Monoclinic ZrSn3S8 from first principles

ZrSn3S8 was modelled from SnS2 (P63mc) by replacing 25% of the Sn by Zr in an ordered pattern.

The geometry is from r2SCAN+D3(BJ) (VASP, 450 eV cutoff) under symmetry constraints. Single-point runs followed with the hybrid HSE06+D3(BJ) (VASP). Values from rev-vdW-DF2 (VASP) follow a separate relaxation.

Computing times, on virtual CPUs of a shared Intel Xeon server
Method | k-points | One run
r2SCAN+D3(BJ) (VASP) | 9×9×9 | 6.3 min on 16 CPUs
rev-vdW-DF2 (VASP) | 9×9×9 | 3.8 min on 16 CPUs
HSE06+D3(BJ) (VASP) | 5×5×5 | 2.2 h on 16 CPUs
One run is the wall time to compute the 12-atom cell from scratch, at fixed geometry with those k-points, plus any analysis of its bands, orbitals and charges, which differs between methods.

The formation energy's elemental references include the S8 molecule.

data_ZrSn3S8
_symmetry_space_group_name_H-M 'Cm'
_symmetry_Int_Tables_number 8
_cell_length_a 24.541
_cell_length_b 3.656
_cell_length_c 6.371
_cell_angle_alpha 90
_cell_angle_beta 104.53
_cell_angle_gamma 90
loop_
_atom_site_label
_atom_site_fract_x
_atom_site_fract_y
_atom_site_fract_z
S1 0.0613 0 0.0654
S2 0.5613 0 0.5653
S3 0.3117 0 0.3095
S4 0.8114 0 0.8083
S5 0.1888 0 0.8576
S6 0.6887 0 0.3562
S7 0.9385 0 0.2677
S8 0.4383 0 0.7698
Zr1 0.9993 0 0.6662
Sn1 0.5003 0 0.1681
Sn2 0.7503 0 0.083
Sn3 0.25 0 0.5829

Property | Method and value
Band gap (eV) | r2SCAN+D3(BJ) gives 0.58, HSE06+D3(BJ) gives 1.10, rev-vdW-DF2 gives 0.14
Formation energy (eV/atom) | r2SCAN+D3(BJ) gives −0.868, rev-vdW-DF2 gives −0.778
Volume per atom (Å³) | r2SCAN+D3(BJ) gives 23.06, rev-vdW-DF2 gives 23.08
Harmonic-mean electron mass (m_e) | r2SCAN+D3(BJ) gives 0.506

In r2SCAN+D3(BJ) the gap is indirect; the valence edge is mainly S p; the conduction edge is mainly Sn s, Zr d and S p.

Its r2SCAN+D3(BJ) energy of mixing from SnS2 and ZrS2 in the P63mc structure is +33 meV/atom.